Relaxed structures from a DFT study of Br on Se's site in InSe (R3m)

They can include metastable forms and reference structures, such as a clean host or a free molecule. Learned potentials proposed many of the starting structures, and made any amorphous part.

A periodic cell (BrIn24Se23, charge +1), relaxed in r2SCAN+rVV10:
48
Lattice="-8.0384 2.3205 -8.4174 -2.0096 -8.1217 -8.4174 -10.048 1.1602 8.4174" pbc="T T T"
In -10.042 -5.799 -14.111
Se -10.043 -3.489 -12.822
Se -6.029 -5.804 -9.756
Se -12.054 -2.32 -9.761
Se -8.038 -2.316 -9.759
Br -10.046 -5.794 -9.532
In -16.092 -4.645 -8.477
In -10.045 -1.153 -8.466
In -12.263 -4.531 -8.365
In -7.83 -4.516 -8.358
In -16.077 -4.64 -5.682
In -4.011 -4.643 -5.68
In -14.064 -1.162 -5.678
In -10.04 -1.157 -5.68
In -6.02 -1.15 -5.677
In -12.078 -4.632 -5.584
In -8.017 -4.629 -5.582
Se -14.088 -5.811 -4.372
Se -10.045 -5.8 -4.379
Se -6.002 -5.809 -4.374
Se -16.067 -2.322 -4.406
Se -12.048 -2.296 -4.38
Se -8.029 -2.292 -4.38
Se -4.02 -2.326 -4.399
Se -14.04 1.148 -4.381
Se -10.037 1.16 -4.41
Se -6.026 1.168 -4.406
Se -12.061 -4.649 -1.345
Se -8.042 -4.643 -1.335
Se -14.065 -1.158 -1.326
Se -10.055 -1.163 -1.336
Se -6.03 -1.153 -1.336
Se -2.026 -1.163 -1.335
Se -16.08 2.32 -1.344
Se -12.059 2.307 -1.347
In -14.048 -3.481 -0.056
In -10.061 -3.504 -0.054
In -6.034 -3.487 -0.058
In -16.067 0.017 -0.051
In -12.063 -0.005 -0.038
In -4.018 0 -0.039
In -8.049 -0.235 0.063
In -10.046 -3.491 2.738
In -4.01 0.004 2.745
In -12.062 -0.003 2.751
In -8.044 -0.021 2.84
Se -10.07 -1.184 4.043
In -10.055 1.152 8.355

A periodic cell (BrIn24Se23, charge -1), relaxed in r2SCAN+rVV10:
48
Lattice="-8.0384 2.3205 -8.4174 -2.0096 -8.1217 -8.4174 -10.048 1.1602 8.4174" pbc="T T T"
In -10.058 -5.809 -14.153
Se -10.067 -3.466 -12.924
Br -9.511 -5.56 -10.314
Se -5.939 -5.825 -9.722
Se -8.022 -2.244 -9.738
Se -12.052 -2.568 -9.556
In -7.89 -4.558 -8.494
In -16.049 -4.606 -8.442
In -10.101 -1.232 -8.425
In -14.023 -1.146 -8.416
In -11.927 -5.115 -8.331
In -8.142 -4.694 -5.699
In -16.033 -4.649 -5.67
In -4.045 -4.612 -5.72
In -6.02 -1.212 -5.736
In -12.15 -4.565 -5.591
In -14.037 -1.156 -5.622
In -10.075 -1.16 -5.639
Se -6.054 -5.783 -4.464
Se -8.031 -2.353 -4.457
Se -6.024 1.116 -4.521
Se -10.078 -5.8 -4.358
Se -16.091 -2.327 -4.395
Se -4.046 -2.335 -4.396
Se -10.012 1.181 -4.387
Se -14.127 -5.863 -4.309
Se -12.043 -2.249 -4.26
Se -14.007 1.127 -4.295
Se -14.089 -1.179 -1.366
Se -12.014 -4.65 -1.317
Se -7.988 -4.614 -1.294
Se -2.104 -1.227 -1.291
Se -10.086 -1.143 -1.321
Se -12.099 2.312 -1.302
Se -16.072 2.364 -1.311
Se -6.23 -1.05 -1.134
In -14.009 -3.471 -0.063
In -10.002 -3.448 -0.052
In -16.044 0.034 -0.081
In -12.113 -0.012 -0.063
In -0.061 -0.03 -0.089
In -4.098 -0.023 -0.017
In -8.384 0.399 0.059
In -10.033 -3.447 2.726
In -12.074 -0.006 2.744
In -8.003 -0.063 2.802
In -4.027 -0.028 2.768
Se -10.1 -1.177 4.064

A periodic cell (BrIn24Se23, atomic moments summing to 0.5 μB), relaxed in r2SCAN+rVV10:
48
Lattice="-8.0384 2.3205 -8.4174 -2.0096 -8.1217 -8.4174 -10.048 1.1602 8.4174" pbc="T T T"
In -10.019 -5.802 -14.134
Se -10.019 -3.498 -12.832
Se -12.033 -2.258 -9.842
Se -6.068 -5.794 -9.724
Se -8.06 -2.353 -9.72
Br -10.125 -5.759 -9.488
In -16.091 -4.663 -8.549
In -10.081 -1.169 -8.46
In -7.936 -4.573 -8.335
In -12.757 -4.233 -8.194
In -16.023 -4.66 -5.762
In -3.987 -4.645 -5.682
In -14.007 -1.207 -5.739
In -10.051 -1.17 -5.668
In -6.024 -1.143 -5.684
In -11.942 -4.689 -5.576
In -8.016 -4.659 -5.549
Se -16.037 -2.343 -4.48
Se -14.068 -5.807 -4.39
Se -5.962 -5.817 -4.376
Se -12.033 -2.311 -4.363
Se -8.023 -2.296 -4.385
Se -4.004 -2.312 -4.437
Se -14.012 1.1 -4.38
Se -9.997 1.164 -4.416
Se -6.002 1.181 -4.438
Se -9.94 -5.877 -4.246
Se -16.126 2.29 -1.37
Se -12.085 2.275 -1.433
Se -12.078 -4.634 -1.349
Se -8.055 -4.616 -1.344
Se -14.08 -1.173 -1.322
Se -2.041 -1.158 -1.311
Se -10.036 -1.133 -1.311
Se -6.063 -1.085 -1.331
In -14.07 -3.484 -0.053
In -10.071 -3.483 -0.07
In -6.015 -3.462 -0.109
In -16.085 0.002 -0.054
In -12.075 0.027 -0.068
In -4.035 0.006 -0.024
In -8.054 -0.13 0.083
In -10.032 -3.504 2.715
In -12.042 0.026 2.723
In -4 -0.015 2.765
In -8.001 -0.032 2.868
Se -10.067 -1.198 4.015
In -10.06 1.158 8.338

A periodic cell (BrIn24Se23, charge +1), relaxed in r2SCAN+rVV10:
48
Lattice="-8.0384 2.3205 -8.4174 -2.0096 -8.1217 -8.4174 -10.048 1.1602 8.4174" pbc="T T T"
In -10.048 -5.808 -14.055
Se -10.047 -3.491 -12.762
Se -10.054 -5.803 -9.719
Se -6.01 -5.81 -9.726
Se -12.06 -2.299 -9.727
Se -8.034 -2.296 -9.726
In -12.082 -4.63 -8.513
In -8.027 -4.63 -8.515
In -16.082 -4.64 -8.412
In -14.064 -1.166 -8.418
In -10.047 -1.156 -8.438
In -12.264 -4.528 -5.735
In -7.834 -4.525 -5.738
In -10.043 -1.158 -5.65
In -16.092 -4.642 -5.62
In -3.994 -4.641 -5.639
In -14.064 -1.171 -5.617
In -6.01 -1.139 -5.643
Br -10.038 -5.801 -4.564
Se -8.03 -2.314 -4.354
Se -4.011 -2.32 -4.363
Se -14.058 1.167 -4.352
Se -10.056 1.155 -4.364
Se -14.062 -5.807 -4.333
Se -6.02 -5.803 -4.347
Se -16.074 -2.321 -4.342
Se -12.036 -2.325 -4.334
Se -6.03 1.159 -4.34
Se -12.053 -4.649 -1.28
Se -8.037 -4.641 -1.268
Se -14.068 -1.161 -1.284
Se -10.074 -1.184 -1.306
Se -6.015 -1.177 -1.302
Se -2.007 -1.159 -1.292
Se -16.073 2.333 -1.285
Se -12.085 2.31 -1.304
In -8.048 -0.023 -0.1
In -14.061 -3.481 -0.014
In -10.052 -3.493 0.001
In -16.073 0.012 -0.018
In -12.061 -0.002 -0.011
In -4.016 -0.002 -0.022
In 0 -0.006 -0.006
In -8.046 -0.237 2.677
In -10.055 -3.496 2.793
In -12.058 -0.001 2.777
In -4.012 0.007 2.763
Se -10.05 -1.158 4.081

A periodic cell (BrIn24Se23, charge -1), relaxed in r2SCAN+rVV10:
48
Lattice="-8.0384 2.3205 -8.4174 -2.0096 -8.1217 -8.4174 -10.048 1.1602 8.4174" pbc="T T T"
In -10.106 -5.822 -13.991
Se -9.994 -3.478 -12.761
Se -12.054 -2.231 -9.81
Se -10.112 -5.792 -9.736
Se -8.052 -2.357 -9.652
Se -6.068 -5.776 -9.626
In -12.209 -4.569 -8.506
In -16.047 -4.655 -8.449
In -8.164 -4.692 -8.395
In -10.08 -1.154 -8.44
In -6.032 -1.174 -8.426
In -8.074 2.322 -8.359
In -13.939 -1.087 -8.347
In -11.941 -5.119 -5.749
In -16.059 -4.649 -5.668
In -3.915 -4.633 -5.675
In -7.926 -4.596 -5.581
In -10.085 -1.236 -5.645
In -13.952 -1.146 -5.577
In -5.994 -1.127 -5.648
Se -11.994 -2.612 -4.474
Se -14.279 1.276 -4.504
Se -14.124 -5.84 -4.355
Se -5.898 -5.8 -4.403
Se -16.032 -2.313 -4.42
Se -7.997 -2.262 -4.359
Se -4.032 -2.338 -4.37
Se -10.137 1.098 -4.362
Se -6.034 1.179 -4.364
Br -9.475 -5.736 -3.755
Se -10.111 -1.176 -1.368
Se -12.151 2.278 -1.439
Se -12.039 -4.667 -1.272
Se -14.082 -1.156 -1.313
Se -5.989 -1.166 -1.34
Se -2.001 -1.141 -1.279
Se -16.119 2.329 -1.228
Se -7.942 -4.564 -1.124
In -8.053 -0.05 -0.07
In -12.065 0.031 -0.053
In -14.044 -3.464 -0.032
In -10.051 -3.435 -0.002
In -4.032 -0.015 -0.001
In -8.372 0.383 2.701
In -10.017 -3.439 2.774
In -12.096 -0.01 2.762
In -4.106 -0.021 2.782
Se -10.092 -1.142 4.07

A periodic cell (BrIn24Se23, atomic moments summing to 0.5 μB), relaxed in r2SCAN+rVV10:
48
Lattice="-8.0384 2.3205 -8.4174 -2.0096 -8.1217 -8.4174 -10.048 1.1602 8.4174" pbc="T T T"
In -10.035 -5.806 -14.014
Se -10.009 -3.487 -12.736
Se -10.142 -5.866 -9.868
Se -6.025 -5.808 -9.733
Se -12.063 -2.307 -9.724
Se -8.037 -2.296 -9.736
In -12.085 -4.672 -8.568
In -8.142 -4.687 -8.547
In -16.11 -4.654 -8.404
In -4.066 -4.663 -8.373
In -10.039 -1.178 -8.437
In -6.066 -1.178 -8.373
In -8.046 2.314 -8.385
In -7.326 -4.236 -5.935
In -12.159 -4.583 -5.782
In -10.017 -1.185 -5.653
In -16.068 -4.635 -5.614
In -4.01 -4.644 -5.585
In -18.079 -1.17 -5.614
In -14.051 -1.169 -5.646
In -6.019 -1.134 -5.582
Br -9.953 -5.765 -4.646
Se -14.012 -5.792 -4.371
Se -12.04 -2.359 -4.39
Se -16.046 -2.309 -4.352
Se -10.068 1.137 -4.386
Se -14.08 1.166 -4.394
Se -5.996 -5.851 -4.274
Se -8.05 -2.272 -4.286
Se -3.982 -2.301 -4.336
Se -5.994 1.197 -4.305
Se -12.077 -4.664 -1.253
Se -8.069 -4.656 -1.263
Se -10.115 -1.21 -1.316
Se -6.011 -1.18 -1.297
Se -16.101 2.323 -1.258
Se -12.13 2.286 -1.304
Se -14.107 -1.184 -1.232
Se -2.015 -1.158 -1.248
In -8.079 -0.024 -0.151
In -10.082 -3.502 0.012
In -6.043 -3.498 -0.019
In -12.086 -0.021 -0.005
In -4.032 0.025 -0.01
In -8.034 -0.148 2.635
In -12.042 0.001 2.779
In -4.015 0.029 2.773
Se -10.008 -1.134 4.05

A periodic cell (BrIn24Se23, atomic moments summing to 0.6 μB), relaxed in r2SCAN+rVV10:
48
Lattice="-8.0384 2.3205 -8.4174 -2.0096 -8.1217 -8.4174 -10.048 1.1602 8.4174" pbc="T T T"
In -10.054 -5.825 -14.108
Se -10.059 -3.516 -12.813
Br -9.78 -5.95 -9.93
Se -5.995 -5.82 -9.726
Se -12.064 -2.405 -9.696
Se -8.05 -2.343 -9.726
In -16.044 -4.68 -8.43
In -7.91 -4.604 -8.403
In -14.034 -1.221 -8.412
In -10.078 -1.215 -8.431
In -12.023 -4.707 -8.33
In -4.037 -4.672 -5.66
In -18.088 -1.201 -5.654
In -6.034 -1.195 -5.674
In -16.046 -4.689 -5.644
In -8.113 -4.676 -5.616
In -14.055 -1.19 -5.623
In -10.081 -1.178 -5.641
In -12.273 -4.555 -5.531
Se -10.148 -5.774 -4.384
Se -6.058 -5.831 -4.405
Se -16.079 -2.356 -4.379
Se -4.049 -2.372 -4.373
Se -8.051 -2.342 -4.399
Se -6.043 1.127 -4.425
Se -14.087 1.162 -4.397
Se -10.047 1.162 -4.398
Se -14.174 -5.909 -4.228
Se -12.05 -2.219 -4.241
Se -12.044 -4.661 -1.307
Se -8.018 -4.675 -1.277
Se -14.052 -1.173 -1.297
Se -10.049 -1.176 -1.285
Se -6.028 -1.208 -1.297
Se -2.015 -1.218 -1.298
Se -16.067 2.303 -1.308
Se -12.029 2.301 -1.287
In -14.039 -3.492 -0.028
In -10.035 -3.523 -0.023
In -8.026 -0.128 0.008
In -16.068 -0.013 -0.043
In -12.058 0.002 -0.001
In -4.014 -0.031 -0.042
In -4.032 -0.027 2.745
In -12.092 -0.023 2.793
In -8.065 0.035 2.792
Se -10.052 -1.193 4.018
In -10.049 1.127 8.364

A periodic cell (BrIn24Se23, charge -1), relaxed in r2SCAN+rVV10:
48
Lattice="-8.0384 2.3205 -8.4174 -2.0096 -8.1217 -8.4174 -10.048 1.1602 8.4174" pbc="T T T"
In -10.033 -5.824 -14.131
Se -10.041 -3.514 -12.831
Se -12.037 -2.31 -9.76
Se -8.05 -2.222 -9.789
Se -6.32 -5.668 -9.646
In -15.882 -4.688 -8.505
In -4.189 -4.641 -8.463
In -10.061 -1.082 -8.527
In -11.537 -4.532 -8.36
In -8.573 -4.48 -8.402
In -14.023 -1.246 -8.426
In -15.982 -4.656 -5.732
In -4.049 -4.682 -5.671
In -7.91 -4.59 -5.657
In -18.065 -1.2 -5.658
In -14.03 -1.17 -5.652
In -10.045 -1.2 -5.74
In -6.044 -1.188 -5.692
In -12.117 -4.644 -5.618
Se -10.091 1.15 -4.534
Se -14.076 1.187 -4.451
Se -5.954 1.17 -4.511
Se -10.009 -5.77 -4.387
Se -4.027 -2.35 -4.412
Se -16.039 -2.348 -4.41
Se -12.022 -2.279 -4.354
Se -14.104 -5.845 -4.302
Se -5.966 -5.849 -4.29
Se -8.051 -2.234 -4.345
Br -8.047 1.69 -1.884
Se -8.025 -4.667 -1.299
Se -12.157 -4.633 -1.299
Se -10.103 -1.297 -1.286
Se -5.984 -1.27 -1.305
Se -14.053 -1.136 -1.281
Se -2.038 -1.064 -1.319
Se -15.989 2.353 -1.307
Se -11.732 2.353 -1.199
In -12.023 -6.96 -0.07
In -8.043 -0.22 -0.068
In -16.096 0.01 -0.054
In -4.09 0.11 -0.077
In -10.094 -3.598 -0.017
In -12.017 0.016 -0.013
In -8.03 0.096 2.722
In -4.044 0.059 2.694
In -12.063 0.001 2.771
Se -10.002 -1.167 3.971

A periodic cell (BrIn24Se23, charge -1), relaxed in r2SCAN+rVV10:
48
Lattice="-8.0384 2.3205 -8.4174 -2.0096 -8.1217 -8.4174 -10.048 1.1602 8.4174" pbc="T T T"
In -10.033 -5.741 -14.123
Se -9.962 -3.432 -12.876
Se -11.969 -2.465 -9.781
Se -6.115 -5.807 -9.679
Se -8.044 -2.368 -9.68
Br -10.042 -5.851 -9.534
In -16.076 -4.673 -8.499
In -4.048 -4.675 -8.461
In -13.969 -1.203 -8.535
In -10.073 -1.212 -8.421
In -12.133 -4.639 -8.316
In -7.989 -4.611 -8.288
In -14.07 -1.031 -5.761
In -16.072 -4.603 -5.723
In -3.972 -4.642 -5.675
In -6.002 -1.115 -5.672
In -10.068 -1.14 -5.626
In -12.039 -4.578 -5.52
In -8.07 -4.593 -5.497
Se -16.058 -2.267 -4.513
Se -14.106 -5.801 -4.415
Se -5.992 -5.786 -4.39
Se -4.012 -2.314 -4.417
Se -12.092 -2.238 -4.354
Se -8.001 -2.216 -4.359
Se -14.074 1.219 -4.39
Se -10.014 1.209 -4.412
Se -6.014 1.214 -4.427
Se -10.059 -5.555 -4.091
Se -12.216 -4.744 -1.436
Se -10.066 -1.179 -1.366
Se -5.992 -1.195 -1.378
Se -8.03 -4.675 -1.325
Se -14.08 -1.185 -1.31
Se -2.047 -1.228 -1.297
Se -16.087 2.284 -1.33
Se -12.009 2.285 -1.29
In -10.193 -3.564 -0.191
In -0.038 -0.045 -0.068
In -12.018 -0.07 -0.046
In -4.081 -0.052 -0.031
In -16.066 -0.017 -0.033
In -8.045 -1.295 0.495
In -9.949 -3.339 2.576
In -12.019 -0.017 2.74
In -8.027 0.357 2.731
In -4.037 0.005 2.756
Se -10.014 -1.122 4.011

A periodic cell (BrIn24Se23, atomic moments summing to 0.5 μB), relaxed in r2SCAN+rVV10:
48
Lattice="-8.0384 2.3205 -8.4174 -2.0096 -8.1217 -8.4174 -10.048 1.1602 8.4174" pbc="T T T"
In -10.039 -5.82 -14.135
Se -10.029 -3.508 -12.847
Br -10.083 -6.075 -10.018
Se -12.031 -2.321 -9.782
Se -8.026 -2.278 -9.797
Se -6.182 -5.717 -9.676
In -16.004 -4.66 -8.486
In -4.087 -4.634 -8.471
In -10.034 -1.134 -8.519
In -11.882 -4.556 -8.38
In -8.236 -4.512 -8.372
In -16.048 -4.654 -5.703
In -4.029 -4.672 -5.679
In -14.047 -1.18 -5.698
In -10.033 -1.179 -5.735
In -6.037 -1.182 -5.692
In -12.076 -4.666 -5.59
In -7.951 -4.636 -5.58
Se -10.043 1.141 -4.462
Se -6.007 1.156 -4.453
Se -10.02 -5.802 -4.369
Se -16.05 -2.334 -4.423
Se -12.026 -2.3 -4.408
Se -8.05 -2.274 -4.373
Se -4.031 -2.347 -4.409
Se -14.055 1.146 -4.434
Se -5.952 -5.87 -4.32
Se -14.105 -5.838 -4.35
Se -8.033 -4.655 -1.331
Se -12.104 -4.633 -1.333
Se -10.072 -1.206 -1.331
Se -6.006 -1.189 -1.335
Se -14.049 -1.147 -1.315
Se -2.026 -1.118 -1.34
Se -16.035 2.333 -1.332
Se -11.908 2.344 -1.258
In -10.07 -3.531 -0.061
In -6.002 -3.52 -0.068
In -16.072 0.007 -0.063
In -4.035 0.056 -0.062
In -8.041 -0.197 -0.022
In -12.041 0.008 -0.029
In -10.03 -3.508 2.726
In -4.009 0.004 2.719
In -12.066 -0.016 2.758
In -8.029 0.03 2.772
Se -10.028 -1.182 3.995
In -10.033 1.161 8.335

A periodic cell (BrIn64Se63, charge +1), relaxed in r2SCAN+rVV10:
128
Lattice="-16.0767 0 0 -8.0384 -13.9229 0 -8.0384 -4.641 16.8348" pbc="T T T"
In -24.111 -13.92 2.743
In -20.096 -13.92 2.761
In -16.072 -13.92 2.765
In -12.055 -13.921 2.76
In -22.104 -10.444 2.761
In -18.083 -10.441 2.765
In -14.065 -10.442 2.765
In -10.045 -10.443 2.761
In -20.092 -6.959 2.765
In -16.076 -6.96 2.765
In -12.055 -6.96 2.765
In -8.037 -6.958 2.764
In -18.083 -3.481 2.76
In -14.066 -3.476 2.761
In -10.045 -3.481 2.764
In -6.027 -3.481 2.764
Se -20.095 -11.602 4.035
Se -16.074 -11.602 4.038
Se -12.054 -11.603 4.035
Se -8.036 -11.61 4.035
Se -18.084 -8.122 4.038
Se -14.065 -8.121 4.035
Se -10.045 -8.124 4.036
Se -6.027 -8.123 4.034
Se -16.074 -4.638 4.035
Se -12.058 -4.637 4.036
Se -8.036 -4.64 4.04
Se -4.015 -4.638 4.037
Se -14.072 -1.154 4.035
Se -10.048 -1.158 4.034
Se -6.023 -1.16 4.036
Se -2 -1.156 4.03
Se -20.104 -13.928 7.114
Se -16.078 -13.926 7.114
Se -12.052 -13.93 7.113
Se -22.113 -10.446 7.113
Se -18.085 -10.443 7.12
Se -14.07 -10.444 7.117
Se -10.041 -10.447 7.114
Se -20.099 -6.962 7.114
Se -16.078 -6.963 7.119
Se -12.058 -6.961 7.114
Se -8.04 -6.968 7.126
Se -18.088 -3.474 7.117
Se -14.07 -3.471 7.116
Se -10.056 -3.478 7.125
Se -6.025 -3.478 7.127
Br -24.116 -13.922 7.288
In -18.071 -12.76 8.392
In -14.083 -12.761 8.391
In -20.085 -9.271 8.393
In -16.076 -9.282 8.395
In -12.071 -9.271 8.39
In -8.039 -9.276 8.409
In -18.093 -5.819 8.394
In -14.064 -5.817 8.392
In -10.049 -5.801 8.397
In -6.031 -5.802 8.399
In -12.053 -2.323 8.41
In -8.041 -2.322 8.398
In -4.027 -2.325 8.411
In -10.243 -12.652 8.502
In -21.91 -12.649 8.503
In -16.079 -2.546 8.507
In -28.142 -16.249 11.195
In -20.087 -16.247 11.194
In -16.078 -16.244 11.183
In -18.071 -12.761 11.181
In -14.08 -12.76 11.181
In -24.113 -9.27 11.193
In -20.087 -9.27 11.182
In -16.073 -9.281 11.18
In -12.066 -9.271 11.18
In -22.106 -5.802 11.183
In -18.09 -5.813 11.183
In -14.063 -5.814 11.182
In -10.046 -5.8 11.182
In -24.115 -16.26 11.284
In -26.139 -12.753 11.279
In -22.09 -12.753 11.281
Se -24.115 -13.922 12.488
Se -20.07 -13.93 12.476
Se -16.075 -13.927 12.46
Se -12.081 -13.931 12.475
Se -22.099 -10.416 12.475
Se -18.085 -10.442 12.45
Se -14.065 -10.443 12.453
Se -10.052 -10.415 12.473
Se -20.099 -6.959 12.462
Se -16.076 -6.961 12.454
Se -12.053 -6.959 12.459
Se -8.039 -6.955 12.461
Se -18.105 -3.498 12.478
Se -14.047 -3.498 12.476
Se -10.043 -3.484 12.46
Se -6.034 -3.484 12.459
Se -28.133 -16.242 15.543
Se -24.115 -16.243 15.543
Se -20.095 -16.243 15.543
Se -16.076 -16.239 15.532
Se -26.123 -12.762 15.543
Se -22.105 -12.762 15.545
Se -18.085 -12.761 15.542
Se -14.067 -12.761 15.544
Se -24.114 -9.282 15.542
Se -20.093 -9.281 15.542
Se -16.076 -9.282 15.538
Se -12.058 -9.282 15.542
Se -22.101 -5.803 15.532
Se -18.085 -5.802 15.544
Se -14.067 -5.802 15.542
Se -10.049 -5.802 15.534
In -26.124 -15.082 16.816
In -22.104 -15.084 16.816
In -18.082 -15.082 16.812
In -14.069 -15.083 16.812
In -24.115 -11.6 16.816
In -20.092 -11.6 16.815
In -16.077 -11.599 16.814
In -12.057 -11.6 16.816
In -22.103 -8.119 16.811
In -18.083 -8.123 16.815
In -14.068 -8.122 16.814
In -10.048 -8.12 16.811
In -20.097 -4.642 16.812
In -16.074 -4.642 16.815
In -12.055 -4.642 16.811
In -8.035 -4.639 16.796

A periodic cell (BrIn64Se63, charge -1), relaxed in r2SCAN+rVV10:
128
Lattice="-16.0767 0 0 -8.0384 -13.9229 0 -8.0384 -4.641 16.8348" pbc="T T T"
In -24.099 -13.958 2.711
In -20.042 -13.927 2.692
In -12.087 -13.929 2.696
In -18.07 -10.45 2.744
In -20.088 -6.981 2.741
In -16.062 -6.968 2.748
In -12.034 -6.978 2.748
In -18.083 -3.532 2.697
In -14.044 -3.526 2.701
In -10.034 -3.48 2.745
In -6.016 -3.479 2.745
In -16.059 -13.941 2.751
In -22.092 -10.472 2.751
In -14.05 -10.453 2.756
In -10.028 -10.471 2.758
In -8.026 -6.97 2.753
Se -14.006 -1.191 3.915
Se -2.043 -1.195 3.907
Se -8.021 -11.652 4.019
Se -20.074 -11.628 4.007
Se -16.064 -11.616 4.017
Se -12.046 -11.631 4.015
Se -18.074 -8.131 4.017
Se -14.051 -8.129 4.021
Se -10.029 -8.144 4.022
Se -6.019 -8.144 4.014
Se -12.039 -4.656 4.009
Se -4.012 -4.66 4.006
Se -16.064 -4.64 4.005
Se -8.025 -4.643 4.016
Se -10.035 -1.163 4.023
Se -6.014 -1.166 4.031
Br -24.12 -14.553 6.536
Se -18.116 -10.455 7.133
Se -14.032 -10.461 7.132
Se -22.125 -10.373 7.089
Se -10.022 -10.387 7.095
Se -20.116 -6.983 7.125
Se -16.073 -7.019 7.135
Se -12.034 -6.987 7.118
Se -8.039 -6.844 7.109
Se -18.132 -3.604 7.142
Se -14.025 -3.595 7.139
Se -10.081 -3.398 7.131
Se -5.995 -3.404 7.136
Se -16.078 -13.879 7.168
Se -20.373 -13.824 7.231
Se -11.777 -13.837 7.237
In -8.037 -9.179 8.345
In -28.074 -16.177 8.407
In -20.157 -16.163 8.395
In -16.077 -16.207 8.396
In -18.22 -12.787 8.381
In -13.93 -12.797 8.377
In -20.132 -9.303 8.41
In -16.072 -9.349 8.393
In -12.017 -9.307 8.408
In -18.101 -5.898 8.42
In -14.045 -5.893 8.413
In -10.075 -5.732 8.379
In -6.005 -5.737 8.386
In -16.081 -2.516 8.369
In -25.6 -12.628 8.476
In -22.628 -12.615 8.47
In -24.107 -9.275 11.147
In -28.132 -16.211 11.191
In -20.086 -16.197 11.179
In -16.076 -16.23 11.18
In -24.106 -16.13 11.157
In -18.116 -12.779 11.169
In -14.018 -12.783 11.165
In -26.205 -12.735 11.214
In -21.997 -12.718 11.205
In -20.112 -9.275 11.193
In -16.064 -9.301 11.173
In -12.024 -9.282 11.192
In -22.097 -5.778 11.168
In -18.07 -5.813 11.192
In -14.066 -5.812 11.185
In -10.048 -5.775 11.161
Se -16.067 -13.897 12.42
Se -14.048 -10.453 12.437
Se -18.085 -10.446 12.436
Se -12.045 -6.945 12.448
Se -8.037 -6.937 12.415
Se -18.049 -3.464 12.402
Se -14.084 -3.463 12.395
Se -10.05 -3.47 12.447
Se -24.1 -13.877 12.458
Se -22.118 -10.368 12.503
Se -10.019 -10.379 12.499
Se -16.066 -6.985 12.459
Se -20.095 -6.941 12.454
Se -6.026 -3.471 12.451
Se -12.095 -13.951 12.553
Se -20.041 -13.945 12.554
Se -24.097 -16.253 15.534
Se -16.069 -16.25 15.516
Se -28.122 -16.241 15.51
Se -20.083 -16.241 15.51
Se -26.11 -12.772 15.526
Se -22.094 -12.773 15.537
Se -18.068 -12.778 15.542
Se -14.062 -12.779 15.538
Se -24.103 -9.304 15.495
Se -20.067 -9.304 15.512
Se -16.066 -9.297 15.532
Se -12.065 -9.305 15.508
Se -22.085 -5.817 15.512
Se -18.055 -5.821 15.501
Se -14.074 -5.821 15.503
Se -10.046 -5.815 15.517
In -30.135 -15.104 16.8
In -26.111 -15.094 16.795
In -22.087 -15.095 16.806
In -18.074 -15.103 16.806
In -28.123 -11.617 16.794
In -24.104 -11.607 16.799
In -20.081 -11.614 16.801
In -16.064 -11.613 16.81
In -22.091 -8.15 16.761
In -10.04 -8.153 16.757
In -18.075 -8.13 16.794
In -14.055 -8.131 16.794
In -16.064 -4.653 16.799
In -8.025 -4.654 16.771
In -20.062 -4.647 16.755
In -12.071 -4.643 16.759
